GeSn2S4Se2 (C2/m)

This crystal was derived from HfSn2S4Se2 (C2/m; itself made from SnS2 by substitution) by replacing Hf by Ge.

How was it computed?
The geometry is from HSE06+D3 (VASP, 500 eV cutoff) under symmetry constraints. Values from r2SCAN+D3(BJ) (VASP) and the machine-learned potential PET-MAD-S 1.6+D3(BJ) follow a separate relaxation.

Computing times, on virtual CPUs of a shared Intel Xeon server
Method | k-points | One run
HSE06+D3 (VASP) | 4×2×4 | 10 min on 16 CPUs
r2SCAN+D3(BJ) (VASP) | 7×4×7 | 3.1 min on 4 CPUs
MS0 (VASP) | 7×4×7 | 6.2 min on 2 CPUs
PET-MAD-S 1.6+D3(BJ) | n/a | under 1 s on 1 CPU
One run is the wall time to compute the 9-atom cell from scratch, at fixed geometry with those k-points, plus any analysis of its bands, orbitals and charges, which differs between methods. Semilocal runs correct the energies, forces and stresses of HSE06+D3 (VASP) for a coarse k-mesh, and a single run's time leaves them out.

The formation energy's elemental references include the S8 molecule. HSE06+D3 (VASP): In tests on layered crystals, this functional mostly had a layer's own lattice within 1%, but put the layers 2 to 3% too far apart. The HSE06+D3 k-mesh is coarse, which can put its gap about 0.1 eV off.

Where are the atoms?
The crystal is monoclinic (C2/m). Its primitive cell in extended XYZ format, in Å:
9
Lattice="0 3.6266 0 0.0787 0 6.1898 9.4101 -1.8133 0.1278" pbc="T T T"
S 4.318 1.813 4.778
S 5.171 0 1.54
S 1.988 1.813 1.397
S 7.501 0 4.92
Se 1.031 0 4.671
Se 8.458 1.813 1.647
Sn 6.283 1.813 0.117
Sn 3.206 0 6.2
Ge 0 1.813 0

What does the calculation predict?
Property | Method and value
Band gap (eV) | HSE06+D3 gives 1.47, r2SCAN+D3(BJ) gives 0.96
Formation energy (eV/atom) | r2SCAN+D3(BJ) gives −0.436, PET-MAD-S 1.6+D3(BJ) gives −0.448
Volume per atom (Å³) | HSE06+D3 gives 23.47, r2SCAN+D3(BJ) gives 23.11, PET-MAD-S 1.6+D3(BJ) gives 22.98
Bulk modulus (GPa) | PET-MAD-S 1.6+D3(BJ) gives 38

In HSE06+D3 the gap is indirect; the valence edge is mainly Se p. Rev-vdW-DF2 in the program VASP disagrees on the band gap, giving 0.45 eV.

What is known of its stability?
At 0 K, PET-MAD-S 1.6+D3(BJ) finds no imaginary vibration in a supercell of 72 atoms.